Trigonal ZrTi3S7Se from first principles

This crystal was modelled from ZrSn3S7Se (P3m1; itself made from SnS2 by substitution) by replacing Sn by Ti.

Structure relaxed by r2SCAN+rVV10 in our DFT code. Relaxed separately: rVV10 (our DFT code) and vdW-DF3-opt1 (Quantum ESPRESSO).

Computing times, on virtual CPUs of a shared AMD EPYC server
Method | k-points | One run
r2SCAN+rVV10 (our DFT code) | 9×9×1 | 32 s on 1 CPU
rVV10 (our DFT code) | 9×9×1 | 25 s on 1 CPU
vdW-DF3-opt1 (Quantum ESPRESSO) | 9×9×1 | not given
One run is the wall time to compute the 12-atom cell from scratch, at fixed geometry with those k-points, plus any analysis of its bands, orbitals and charges, which differs between methods.

The formation energy's elemental references include the S8 molecule. vdW-DF3-opt1 is a nonlocal van der Waals functional of the third generation, whose exchange and kernel were fitted together to molecular dimers. The density of states is a broadened average over interpolated bands, and can be 20% or more from the value at the Fermi level itself.

Formation energy (eV/atom): r2SCAN+rVV10 gives −1.610, rVV10 gives −1.446, vdW-DF3-opt1 gives −1.499
Volume per atom (Å³): r2SCAN+rVV10 gives 20.54, rVV10 gives 20.84, vdW-DF3-opt1 gives 19.67
Bulk modulus (GPa): rVV10 gives 40
Density of states within 0.4 eV of E_F (states/eV per atom): r2SCAN+rVV10 gives 0.22, rVV10 gives 0.31, vdW-DF3-opt1 gives 0.28
Shear modulus (GPa): rVV10 gives 26

It has no band gap in r2SCAN+rVV10, and the states at the Fermi level are mainly Ti d.

At 0 K, r2SCAN+rVV10 finds no imaginary vibration at the zone centre.

data_ZrTi3S7Se
_symmetry_space_group_name_H-M 'P3m1'
_symmetry_Int_Tables_number 156
_cell_length_a 3.499
_cell_length_b 3.499
_cell_length_c 23.241
_cell_angle_alpha 90
_cell_angle_beta 90
_cell_angle_gamma 120
loop_
_atom_site_label
_atom_site_fract_x
_atom_site_fract_y
_atom_site_fract_z
S1 0.3333 0.6667 0.0574
S2 0.6667 0.3333 0.1836
S3 0.3333 0.6667 0.3146
S4 0.6667 0.3333 0.4408
S5 0.3333 0.6667 0.5588
S6 0.3333 0.6667 0.8133
S7 0.6667 0.3333 0.9395
Se1 0.6667 0.3333 0.6882
Zr1 0 0 0.2491
Ti1 0 0 0.9986
Ti2 0 0 0.4997
Ti3 0 0 0.7564